Relaxed structures: Ta2Cr

A uniaxial stress strained Ta2Cr along [110]. Positive strain is tensile. The atoms and the rest of the lattice relaxed, so that the only stress is the imposed one.

Ta2Cr (I4/mmm), relaxed in PBEsol (our DFT code):
{"group": "I4/mmm", "cell": {"a": 3.105, "c": 9.64}, "sites": [["Cr", "2a", 0, 0, 0], ["Ta", "4e", 0, 0, 0.3447]]}

Ta2Cr (I4/mmm), relaxed in SCAN (GPAW):
{"group": "I4/mmm", "cell": {"a": 3.104, "c": 9.68}, "sites": [["Cr", "2a", 0, 0, 0], ["Ta", "4e", 0, 0, 0.3455]]}

Ta2Cr (I4/mmm), relaxed in HSE06 (our DFT code):
{"group": "I4/mmm", "cell": {"a": 3.113, "c": 9.791}, "sites": [["Cr", "2a", 0, 0, 0], ["Ta", "4e", 0, 0, 0.3483]]}

Ta2Cr (I4/mmm), relaxed in HSEsol+SOC (our DFT code):
{"group": "I4/mmm", "cell": {"a": 3.092, "c": 9.707}, "sites": [["Cr", "2a", 0, 0, 0], ["Ta", "4e", 0, 0, 0.3476]]}

Ta2Cr (I4/mmm), -0.5% uniaxial strain along [110], relaxed in r2SCAN (our DFT code):
{"group": "Fmmm", "cell": {"a": 4.395, "b": 4.433, "c": 9.735}, "sites": [["Cr", "4a", 0, 0, 0], ["Ta", "8i", 0, 0, 0.3457]]}

Ta2Cr (I4/mmm), -0.5% uniaxial strain along [110], relaxed in PBEsol (our DFT code):
{"group": "Fmmm", "cell": {"a": 4.369, "b": 4.407, "c": 9.646}, "sites": [["Cr", "4a", 0, 0, 0], ["Ta", "8i", 0, 0, 0.3448]]}

Ta2Cr (I4/mmm), -0.5% uniaxial strain along [110], relaxed in HSE06 (our DFT code):
{"group": "Fmmm", "cell": {"a": 4.381, "b": 4.418, "c": 9.798}, "sites": [["Cr", "4a", 0, 0, 0], ["Ta", "8i", 0, 0, 0.3483]]}

Ta2Cr (I4/mmm), -0.5% uniaxial strain along [110], relaxed in HSEsol+SOC (our DFT code):
{"group": "Fmmm", "cell": {"a": 4.35, "b": 4.392, "c": 9.711}, "sites": [["Cr", "4a", 0, 0, 0], ["Ta", "8i", 0, 0, 0.3476]]}

Ta2Cr (I4/mmm), +0.5% uniaxial strain along [110], relaxed in r2SCAN (our DFT code):
{"group": "Fmmm", "cell": {"a": 4.399, "b": 4.439, "c": 9.725}, "sites": [["Cr", "4a", 0, 0, 0], ["Ta", "8i", 0, 0, 0.3457]]}

Ta2Cr (I4/mmm), +0.5% uniaxial strain along [110], relaxed in PBEsol (our DFT code):
{"group": "Fmmm", "cell": {"a": 4.374, "b": 4.413, "c": 9.635}, "sites": [["Cr", "4a", 0, 0, 0], ["Ta", "8i", 0, 0, 0.3447]]}

Ta2Cr (I4/mmm), +0.5% uniaxial strain along [110], relaxed in HSE06 (our DFT code):
{"group": "Fmmm", "cell": {"a": 4.387, "b": 4.425, "c": 9.784}, "sites": [["Cr", "4a", 0, 0, 0], ["Ta", "8i", 0, 0, 0.3482]]}

Ta2Cr (I4/mmm), +0.5% uniaxial strain along [110], relaxed in HSEsol+SOC (our DFT code):
{"group": "Fmmm", "cell": {"a": 4.352, "b": 4.394, "c": 9.707}, "sites": [["Cr", "4a", 0, 0, 0], ["Ta", "8i", 0, 0, 0.3476]]}

Ta2Cr (I4/mmm), +1% uniaxial strain along [110], relaxed in r2SCAN (our DFT code):
{"group": "Fmmm", "cell": {"a": 4.379, "b": 4.461, "c": 9.725}, "sites": [["Cr", "4a", 0, 0, 0], ["Ta", "8i", 0, 0, 0.3457]]}

Ta2Cr (I4/mmm), +1% uniaxial strain along [110], relaxed in PBEsol (our DFT code):
{"group": "Fmmm", "cell": {"a": 4.357, "b": 4.435, "c": 9.631}, "sites": [["Cr", "4a", 0, 0, 0], ["Ta", "8i", 0, 0, 0.3447]]}

Ta2Cr (I4/mmm), +1% uniaxial strain along [110], relaxed in SCAN (GPAW):
{"group": "Fmmm", "cell": {"a": 4.35, "b": 4.434, "c": 9.676}, "sites": [["Cr", "4a", 0, 0, 0], ["Ta", "8i", 0, 0, 0.3455]]}

Ta2Cr (I4/mmm), +1% uniaxial strain along [110], relaxed in HSE06 (our DFT code):
{"group": "Fmmm", "cell": {"a": 4.37, "b": 4.447, "c": 9.778}, "sites": [["Cr", "4a", 0, 0, 0], ["Ta", "8i", 0, 0, 0.3482]]}

Ta2Cr (I4/mmm), +1% uniaxial strain along [110], relaxed in HSEsol+SOC (our DFT code):
{"group": "Fmmm", "cell": {"a": 4.333, "b": 4.416, "c": 9.709}, "sites": [["Cr", "4a", 0, 0, 0], ["Ta", "8i", 0, 0, 0.3477]]}

Ta2Cr (I4/mmm), +1% uniaxial strain along [110], other dimensions held, relaxed in r2SCAN (our DFT code):
{"group": "Fmmm", "cell": {"a": 4.417, "b": 4.461, "c": 9.728}, "sites": [["Cr", "4a", 0, 0, 0], ["Ta", "8i", 0, 0, 0.3456]]}

Ta2Cr (I4/mmm), +1% uniaxial strain along [110], other dimensions held, relaxed in PBEsol (our DFT code):
{"group": "Fmmm", "cell": {"a": 4.391, "b": 4.435, "c": 9.64}, "sites": [["Cr", "4a", 0, 0, 0], ["Ta", "8i", 0, 0, 0.3447]]}

Ta2Cr (I4/mmm), +1% uniaxial strain along [110], other dimensions held, relaxed in HSE06 (our DFT code):
{"group": "Fmmm", "cell": {"a": 4.403, "b": 4.447, "c": 9.791}, "sites": [["Cr", "4a", 0, 0, 0], ["Ta", "8i", 0, 0, 0.3483]]}

Ta2Cr (I4/mmm), +1% uniaxial strain along [110], other dimensions held, relaxed in HSEsol+SOC (our DFT code):
{"group": "Fmmm", "cell": {"a": 4.372, "b": 4.416, "c": 9.707}, "sites": [["Cr", "4a", 0, 0, 0], ["Ta", "8i", 0, 0, 0.3476]]}
